Relaxed structures: NbNi3

Films of NbNi3 were cut with (0001) or (10-10) faces. Each has the bulk's composition, and bare surfaces. The in-plane lattice was held at the bulk's, and all atoms relaxed.

The (10-10) surface of NbNi3 (P63/mmc), 8.8 Å film, relaxed in r2SCAN:
16
Lattice="5.0918 0 0 0 4.2867 0 0 0 20.3184" pbc="T T F"
Nb 0 1.072 6.626
Ni 2.546 1.072 6.702
Ni 1.337 3.215 7.172
Ni 3.755 3.215 7.172
Ni 1.294 1.072 8.735
Ni 3.798 1.072 8.735
Nb 0 3.215 9.292
Ni 2.546 3.215 9.383
Ni 0 1.072 10.936
Nb 2.546 1.072 11.026
Ni 1.252 3.215 11.583
Ni 3.84 3.215 11.583
Ni 1.209 1.072 13.146
Ni 3.883 1.072 13.146
Ni 0 3.215 13.617
Nb 2.546 3.215 13.692

The (10-10) surface of NbNi3 (P63/mmc), 8.8 Å film, relaxed in PBEsol:
16
Lattice="5.074 0 0 0 4.268 0 0 0 20.3184" pbc="T T F"
Nb 0 1.067 6.636
Ni 2.537 1.067 6.704
Ni 1.329 3.201 7.183
Ni 3.745 3.201 7.183
Ni 1.288 1.067 8.738
Ni 3.786 1.067 8.738
Nb 0 3.201 9.301
Ni 2.537 3.201 9.391
Ni 0 1.067 10.928
Nb 2.537 1.067 11.017
Ni 1.249 3.201 11.58
Ni 3.825 3.201 11.58
Ni 1.208 1.067 13.136
Ni 3.866 1.067 13.136
Ni 0 3.201 13.614
Nb 2.537 3.201 13.683
